Relaxed structures: ScPtGa

The amount of W in ScPtGa was varied, by putting it in place of one Sc atom in cells of 27 and 18 atoms. In each cell the atoms and the lattice relaxed.

ScPtGa (P-62m), relaxed in PBEsol:
{"group": "P-62m", "cell": {"a": 7.2, "c": 3.386}, "sites": [["Ga", "3g", 0, 0.2719, 0.5], ["Pt", "1a", 0, 0, 0], ["Pt", "2d", "1/3", "2/3", 0.5], ["Sc", "3f", 0, 0.6032, 0]]}

ScPtGa (P-62m), relaxed in HSE06:
{"group": "P-62m", "cell": {"a": 7.24, "c": 3.427}, "sites": [["Ga", "3g", 0, 0.2701, 0.5], ["Pt", "1a", 0, 0, 0], ["Pt", "2d", "1/3", "2/3", 0.5], ["Sc", "3f", 0, 0.6009, 0]]}

W substituting for Sc in ScPtGa (P-62m), 11.1% W, relaxed in r2SCAN:
27
Lattice="3.5628 6.2121 3.4365 7.1612 -0.0205 -3.4365 -3.6012 6.2374 -3.4424" pbc="T T T"
Pt 3.536 6.258 -6.759
Sc 0.722 6.106 -3.467
Pt 3.606 6.138 -3.501
Sc 5.075 8.619 -3.467
Sc 5.031 3.668 -3.437
Ga 2.595 7.889 -1.858
Pt 0.013 8.359 -1.876
Pt 3.479 10.36 -1.876
Pt -0.024 4.125 -1.741
Ga 2.637 4.511 -1.733
Ga -1.593 6.243 -1.729
Ga 5.499 6.163 -1.733
Pt 7.164 8.274 -1.741
Ga 6.114 10.693 -1.729
Pt 3.572 2.085 -1.559
Pt 7.133 4.141 -1.559
Ga 6.152 1.727 -1.526
Pt 3.567 6.205 -0.057
Sc 1.319 2.514 0.042
W 4.929 3.846 0.019
Sc 0.716 6.216 -0.018
Sc 7.887 6.307 0.042
Sc 4.982 8.68 -0.018
Sc 1.385 9.983 -0.03
Ga 2.603 4.595 1.735
Ga 5.443 6.235 1.735
Ga 2.619 7.846 1.687

W substituting for Sc in ScPtGa (P-62m), 11.1% W, relaxed in PBEsol:
27
Lattice="3.5643 6.2089 3.3708 7.1593 -0.0176 -3.3708 -3.5978 6.2316 -3.3769" pbc="T T T"
Pt 3.536 6.258 -6.641
Sc 5.025 3.679 -3.36
Sc 0.732 6.103 -3.397
Pt 3.602 6.145 -3.412
Sc 5.073 8.609 -3.397
Ga 2.584 7.908 -1.818
Pt 0.006 8.342 -1.838
Pt 3.496 10.357 -1.838
Pt -0.024 4.121 -1.707
Ga 2.623 4.487 -1.695
Ga -1.591 6.232 -1.694
Ga 5.526 6.163 -1.695
Pt 7.166 8.273 -1.707
Ga 6.122 10.685 -1.694
Ga 6.15 1.73 -1.499
Pt 3.57 2.077 -1.529
Pt 7.14 4.138 -1.529
Pt 3.565 6.207 -0.067
Sc 1.313 2.498 0.039
W 4.92 3.86 0.014
Sc 0.727 6.213 -0.021
Sc 7.904 6.303 0.039
Sc 4.98 8.669 -0.021
Sc 1.383 9.986 -0.038
Ga 2.611 7.86 1.646
Ga 2.601 4.576 1.695
Ga 5.46 6.227 1.695

W substituting for Sc in ScPtGa (P-62m), 11.1% W, relaxed in HSE06:
27
Lattice="3.5962 6.2574 3.3835 7.2171 -0.0143 -3.3835 -3.6229 6.2751 -3.3875" pbc="T T T"
Pt 3.57 6.303 -6.669
Sc 5.072 3.702 -3.384
Sc 0.735 6.154 -3.403
Pt 3.636 6.189 -3.404
Sc 5.116 8.683 -3.403
Ga 2.608 7.969 -1.817
Pt 0.016 8.415 -1.839
Pt 3.518 10.436 -1.839
Pt -0.023 4.156 -1.715
Ga 2.646 4.518 -1.691
Ga 5.578 6.211 -1.691
Ga -1.609 6.284 -1.691
Pt 7.225 8.342 -1.715
Ga 6.176 10.779 -1.691
Ga 6.207 1.736 -1.499
Pt 3.613 2.1 -1.538
Pt 7.188 4.165 -1.538
Pt 3.607 6.239 -0.073
Sc 1.326 2.511 0.034
W 4.976 3.867 0.017
Sc 0.734 6.26 -0.022
Sc 7.975 6.35 0.034
Sc 5.025 8.737 -0.022
Sc 1.393 10.073 -0.027
Ga 2.639 7.916 1.638
Ga 2.619 4.614 1.687
Ga 5.508 6.282 1.687

W substituting for Sc in ScPtGa (P-62m), 16.7% W, relaxed in r2SCAN:
18
Lattice="0 -0.0001 -6.7768 3.6107 -6.254 -0.0001 -3.5788 -6.2355 0" pbc="T T T"
Ga 2.626 -7.954 -5.108
Ga -1.614 -6.233 -5.108
Pt -0.033 -8.333 -4.98
Ga 2.633 -4.561 -4.951
Pt 0.044 -4.12 -4.98
Sc 0.804 -6.27 -3.388
Sc -2.162 -3.813 -3.388
W 1.403 -2.43 -3.388
Pt 0.058 -0.101 -3.388
Pt -0.032 -8.333 -1.797
Ga 2.633 -4.56 -1.826
Pt 0.044 -4.12 -1.797
Ga 2.626 -7.955 -1.669
Ga -1.613 -6.233 -1.669
Sc 1.454 -10.001 0
Sc 0.744 -6.241 0
Pt 3.583 -6.207 -0.001
Sc 1.436 -2.488 0

W substituting for Sc in ScPtGa (P-62m), 16.7% W, relaxed in PBEsol:
18
Lattice="0 0 -6.6349 3.6096 -6.252 -0.0001 -3.5799 -6.2349 0" pbc="T T T"
Ga -1.602 -6.242 -4.997
Ga -0.983 -1.716 -4.997
Pt -0.02 -8.332 -4.884
Ga 2.62 -4.539 -4.86
Pt 0.037 -4.131 -4.884
Sc 0.816 -6.269 -3.318
Sc -2.169 -3.824 -3.317
W 1.388 -2.404 -3.317
Pt 0.046 -0.08 -3.317
Pt -0.02 -8.332 -1.751
Ga 2.62 -4.538 -1.775
Pt 0.036 -4.131 -1.751
Ga -1.601 -6.242 -1.638
Ga -0.984 -1.717 -1.638
Sc 1.445 -10.013 0
Sc 0.759 -6.241 0
Pt 3.582 -6.204 -0.001
Sc 1.426 -2.47 0

W substituting for Sc in ScPtGa (P-62m), 16.7% W, relaxed in HSE06:
18
Lattice="0 0 -6.7024 3.6215 -6.2726 0 -3.6058 -6.2635 0" pbc="T T T"
Ga 2.624 -7.983 -5.051
Ga -1.626 -6.255 -5.051
Pt -0.047 -8.366 -4.931
Ga 2.638 -4.569 -4.894
Pt 0.042 -4.133 -4.931
Sc 0.8 -6.29 -3.351
Sc -2.18 -3.828 -3.351
W 1.412 -2.446 -3.351
Pt 0.061 -0.106 -3.35
Pt -0.047 -8.366 -1.771
Ga 2.638 -4.569 -1.808
Pt 0.042 -4.133 -1.771
Ga 2.624 -7.984 -1.652
Ga -1.625 -6.255 -1.652
Sc 1.441 -10.05 0
Sc 0.756 -6.264 0
Pt 3.597 -6.23 -0.001
Sc 1.431 -2.478 0
